Crystal record: Li5PO5 (C2/m)

This crystal was derived from Li5BiO5 (Cm) by replacing Bi by P.

How was it computed?
The geometry is from HSE06 (VASP, 520 eV cutoff) under symmetry constraints. Single-point runs followed with RPA@r2SCAN (VASP). Values from r2SCAN (VASP) follow a separate relaxation.

Computing times, on virtual CPUs of a shared Intel Xeon server
Method | k-points | One run
HSE06 (VASP) | 4×4×3 | not given
r2SCAN (VASP) | 7×7×5 | not given
SCAN (GPAW) | 7×7×5 | 4.5 min on 4 CPUs
r2SCANh (VASP) | 4×4×3 | not given
RPA@r2SCAN (VASP) | n/a | not given
HSE06+BSE (VASP) | 6×6×4 | not given
One run is the wall time to compute the 11-atom cell from scratch, at fixed geometry with those k-points, plus any analysis of its bands, orbitals and charges, which differs between methods. Semilocal runs correct the energies, forces and stresses of HSE06 (VASP) for a coarse k-mesh, and a single run's time leaves them out. The time of a method with +BSE in its name includes its semilocal bands and screening, but not the run whose gap it borrows. The RPA's time for a cell covers about twenty starts of its program, on the primitive cell and several k-meshes, which count as one run.

A machine-learned potential finds that this structure, once disturbed, distorts and gains at least 63 meV per atom. The formation energy's elemental references include orthorhombic P. The RPA's numerical error is about 5 meV per atom in a crystal with a clear gap and 15 in one without, or at times three times that, so it doesn't resolve smaller differences. The HSE06 k-mesh is coarse, which can put its gap about 0.05 eV off.

Where are the atoms?
The crystal is monoclinic (C2/m). Its primitive cell in extended XYZ format, in Å:
11
Lattice="4.5164 -1.8848 0.0518 4.5164 1.8848 0.0518 -1.7868 0 5.1001" pbc="T T T"
Li 8.952 0 0.114
Li -0.728 0 2.348
Li 1.668 0 3.29
Li 4.064 0 4.232
Li 5.204 0 1.47
O -0.012 0 4.338
O 1.094 0 1.53
O 2.242 0 5.05
O 3.348 0 2.242
O 7.078 0 0.792
P 2.562 0 0.74

What does the calculation predict?
Property | Method and value
Band gap (eV) | HSE06 gives 5.71, r2SCAN gives 4.46
Formation energy (eV/atom) | HSE06 gives −2.099, r2SCAN gives −2.203, RPA@r2SCAN gives −2.173
Volume per atom (Å³) | HSE06 gives 7.93, r2SCAN gives 7.94
Harmonic-mean electron mass (m_e) | HSE06 gives 0.795, r2SCAN gives 0.814

In HSE06 the gap is direct; the valence edge is mainly O p; the conduction edge is mainly Li p and P p. OFR2 in the program VASP has no result, as its relaxation didn't settle in 14 steps. Excitons were added by the Bethe-Salpeter equation (HSE06+BSE, in VASP), on r2SCAN bands moved rigidly to the gap of HSE06. In tests, such excitons' binding energies lay 10 to 90% above those of published calculations. The ions are held still. In a polar crystal their screening weakens the real binding, at times severalfold if it is well under 1 eV. The equation's k-mesh and limited bands can put its refractive index 5% off, or 10% near the absorption edge. HSE06's gap is often 1 to 3 eV too narrow in a wide-gap crystal, and about 1 eV in a thin film, which puts the excitons too low by as much, and an index up to 15% too high. In HSE06+BSE, the lowest direct exciton's binding energy is 1.12 eV, the lowest bright exciton's energy is 4.58 eV and the mean refractive index at 589 nm is 1.79. The binding energy counts from the smallest direct gap, and that exciton is bright.

What is known of its stability?
At 0 K, the machine-learned potential MACE-MPA-0 finds it unstable, with imaginary vibration at the zone centre (down to 474i cm⁻¹).